Relaxed structures from a DFT study of Sb on Al's site in Al2O3 (R-3c)

They can include metastable forms and reference structures, such as a clean host or a free molecule. Learned potentials proposed many of the starting structures, and made any amorphous part.

A periodic cell (Al31O48Sb, charge -4), relaxed in r2SCAN:
80
Lattice="-4.7595 -8.2436 0 -9.5189 0 0 -4.7595 -2.7479 -8.6638" pbc="T T T"
Al -7.271 -4.195 -8.479
Al -9.554 -8.269 -8.435
Al -14.284 -8.229 -8.427
Al -11.789 -4.173 -8.366
O -10.905 -5.729 -7.708
O -6.442 -5.611 -7.667
O -6.757 -2.702 -7.657
O -11.074 -2.512 -7.699
O -13.421 -9.582 -7.588
O -8.395 -9.279 -7.637
O -11.19 -8.419 -7.572
O -15.832 -8.295 -7.569
O -13.567 -6.775 -7.57
O -8.811 -6.773 -7.612
O -8.898 -4.264 -7.611
Sb -14.049 -3.418 -7.415
Al -7.204 -6.948 -6.775
Al -9.53 -2.721 -6.756
Al -11.957 -6.926 -6.709
O -12.29 -4.258 -6.703
Al -11.841 -9.721 -6.266
Al -16.751 -9.642 -6.279
Al -9.553 -5.542 -6.311
Al -14.405 -5.516 -6.13
O -15.038 -9.761 -5.421
O -12.664 -8.241 -5.413
O -7.924 -8.121 -5.406
O -15.278 -6.935 -5.397
O -10.489 -6.893 -5.43
O -7.939 -5.638 -5.406
O -10.221 -4.054 -5.404
O -8.109 -2.788 -5.408
O -10.367 -9.704 -5.283
O -12.777 -5.856 -5.24
O -5.609 -4.245 -5.051
O -12.727 -2.537 -5.114
Al -12.021 -4.169 -4.933
Al -14.313 -8.297 -4.575
Al -9.579 -8.282 -4.572
Al -7.248 -4.163 -4.514
Al -4.817 -2.773 -4.236
Al -7.197 -6.909 -4.103
Al -9.596 -2.787 -4.099
Al -11.955 -6.915 -4.034
O -6.279 -8.283 -3.273
O -8.844 -6.989 -3.268
O -11.178 -5.433 -3.267
O -3.861 -4.144 -3.277
O -11.017 -8.25 -3.233
O -13.642 -7.045 -3.233
O -8.648 -4.156 -3.244
O -11.141 -2.872 -3.184
O -6.478 -2.885 -3.201
O -8.843 -1.306 -3.248
O -4.125 -1.25 -3.215
O -6.522 -5.497 -3.135
Al -2.453 -1.408 -2.465
Al -9.568 -5.522 -2.408
Al -4.787 -5.506 -2.447
Al -7.19 -1.403 -2.391
Al -11.924 -4.137 -2.069
Al -9.582 -8.266 -1.951
Al -14.308 -8.28 -1.89
Al -7.168 -4.157 -1.922
O -12.569 -8.279 -1.252
O -12.832 -5.485 -1.189
O -7.962 -8.367 -1.144
O -10.258 -6.75 -1.127
O -8.092 -5.512 -1.065
O -10.265 -4.253 -1.111
O -5.508 -4.305 -1.124
O -7.888 -2.686 -1.107
O -3.197 -2.667 -1.148
O -10.57 -1.401 -1.145
O -5.711 -1.417 -1.078
O -5.523 -6.81 -1.045
Al -11.903 -6.822 -0.272
Al -4.787 -2.837 -0.285
Al -7.216 -6.929 -0.229
Al -9.565 -2.773 -0.219

A periodic cell (Al31O48Sb, charge -4), relaxed in r2SCAN:
80
Lattice="-4.7595 -8.2436 0 -9.5189 0 0 -4.7595 -2.7479 -8.6638" pbc="T T T"
Al -7.269 -4.2 -8.474
Al -9.55 -8.273 -8.433
Al -14.285 -8.232 -8.432
Al -11.796 -4.164 -8.383
O -10.915 -5.73 -7.704
O -6.763 -2.708 -7.652
O -11.059 -2.502 -7.712
O -13.418 -9.579 -7.587
O -8.393 -9.281 -7.63
O -11.188 -8.421 -7.574
O -15.832 -8.289 -7.572
O -13.565 -6.782 -7.58
O -8.815 -6.774 -7.61
O -6.439 -5.608 -7.645
O -8.9 -4.268 -7.608
Sb -14.052 -3.414 -7.413
Al -7.21 -6.951 -6.765
Al -9.529 -2.722 -6.761
Al -11.958 -6.93 -6.718
O -12.265 -4.211 -6.709
Al -11.842 -9.723 -6.268
Al -16.751 -9.641 -6.273
Al -9.557 -5.542 -6.306
Al -14.427 -5.518 -6.14
O -15.042 -9.762 -5.422
O -12.667 -8.239 -5.415
O -7.925 -8.121 -5.402
O -15.282 -6.941 -5.393
O -10.488 -6.894 -5.428
O -7.942 -5.64 -5.401
O -10.221 -4.055 -5.401
O -8.112 -2.787 -5.407
O -10.374 -9.703 -5.277
O -12.778 -5.849 -5.264
O -5.614 -4.25 -5.051
O -12.733 -2.531 -5.104
Al -12.025 -4.168 -4.94
Al -14.315 -8.296 -4.575
Al -9.578 -8.284 -4.57
Al -7.252 -4.162 -4.518
Al -4.821 -2.776 -4.23
Al -11.955 -6.912 -4.051
Al -7.198 -6.91 -4.097
Al -9.599 -2.789 -4.099
O -6.277 -8.285 -3.268
O -8.845 -6.987 -3.266
O -11.182 -5.431 -3.272
O -3.864 -4.147 -3.276
O -11.02 -8.246 -3.235
O -13.637 -7.044 -3.238
O -8.648 -4.158 -3.244
O -11.14 -2.869 -3.178
O -6.475 -2.887 -3.204
O -8.842 -1.307 -3.249
O -4.127 -1.25 -3.21
O -6.519 -5.501 -3.135
Al -2.455 -1.407 -2.459
Al -9.571 -5.521 -2.41
Al -4.785 -5.511 -2.445
Al -7.186 -1.403 -2.4
Al -11.923 -4.137 -2.066
Al -9.584 -8.264 -1.95
Al -14.305 -8.284 -1.889
Al -7.163 -4.163 -1.925
O -12.561 -8.282 -1.249
O -12.831 -5.488 -1.185
O -7.963 -8.369 -1.142
O -10.257 -6.746 -1.129
O -8.088 -5.515 -1.067
O -5.506 -4.306 -1.121
O -10.265 -4.249 -1.11
O -7.885 -2.69 -1.117
O -3.193 -2.671 -1.139
O -10.567 -1.406 -1.137
O -5.707 -1.42 -1.082
O -5.521 -6.812 -1.048
Al -11.898 -6.82 -0.266
Al -4.792 -2.836 -0.28
Al -7.213 -6.931 -0.228
Al -9.548 -2.775 -0.219

A periodic cell (Al31O48Sb, charge -3, atomic moments summing to 0.6 μB), relaxed in r2SCAN:
80
Lattice="-4.7595 -8.2436 0 -9.5189 0 0 -4.7595 -2.7479 -8.6638" pbc="T T T"
Al -11.748 -4.219 -8.507
Al -14.311 -8.266 -8.422
Al -7.114 -4.138 -8.438
Al -9.465 -8.162 -8.341
O -13.283 -4.552 -7.662
O -11.011 -2.748 -7.666
O -13.447 -9.556 -7.563
O -15.94 -8.368 -7.551
O -11.22 -8.348 -7.637
O -13.542 -6.853 -7.589
O -8.655 -6.623 -7.64
O -10.888 -5.573 -7.615
O -6.147 -5.476 -7.574
O -8.774 -4.24 -7.606
O -6.798 -2.613 -7.643
Sb -4.383 -2.452 -7.443
Al -11.899 -6.892 -6.76
Al -9.463 -2.751 -6.763
O -8.949 -8.751 -6.711
Al -7.053 -6.848 -6.682
Al -11.867 -9.67 -6.264
Al -9.464 -5.49 -6.291
Al -14.211 -5.416 -6.251
Al -16.64 -9.569 -6.183
O -14.957 -9.739 -5.412
O -12.591 -8.131 -5.421
O -10.383 -6.868 -5.44
O -15.083 -6.832 -5.408
O -12.551 -5.621 -5.412
O -7.823 -5.595 -5.416
O -10.208 -4.04 -5.415
O -8.065 -2.783 -5.408
O -5.452 -4.144 -5.265
O -10.473 -9.752 -5.16
O -7.584 -8.054 -5.204
O -12.622 -2.683 -5.194
Al -9.403 -8.339 -4.892
Al -14.227 -8.239 -4.587
Al -7.09 -4.129 -4.57
Al -11.839 -4.14 -4.546
Al -4.734 -2.777 -4.239
Al -11.822 -6.902 -4.105
Al -9.476 -2.766 -4.111
Al -7.074 -6.857 -3.998
O -11.119 -5.395 -3.253
O -8.568 -4.149 -3.264
O -8.738 -1.287 -3.286
O -3.996 -1.264 -3.303
O -6.118 -8.263 -3.213
O -10.967 -8.214 -3.206
O -13.482 -6.989 -3.241
O -8.749 -6.948 -3.246
O -6.374 -5.412 -3.19
O -3.776 -4.142 -3.22
O -11.062 -2.879 -3.179
O -6.368 -2.935 -3.226
Al -7.075 -1.42 -2.488
Al -9.478 -5.511 -2.408
Al -4.699 -5.513 -2.379
Al -2.362 -1.379 -2.442
Al -9.495 -8.25 -2.058
Al -14.226 -8.262 -1.927
Al -7.077 -4.164 -1.941
Al -11.857 -4.13 -1.933
O -12.534 -8.471 -1.18
O -7.868 -8.369 -1.184
O -5.522 -6.757 -1.159
O -7.807 -2.713 -1.155
O -10.235 -6.768 -1.101
O -12.769 -5.499 -1.077
O -8.056 -5.502 -1.105
O -10.228 -4.256 -1.07
O -5.421 -4.247 -1.067
O -3.042 -2.631 -1.108
O -5.6 -1.435 -1.149
O -10.372 -1.387 -1.05
Al -7.184 -6.881 -0.264
Al -4.673 -2.746 -0.267
Al -11.872 -6.958 -0.248
Al -9.426 -2.808 -0.242
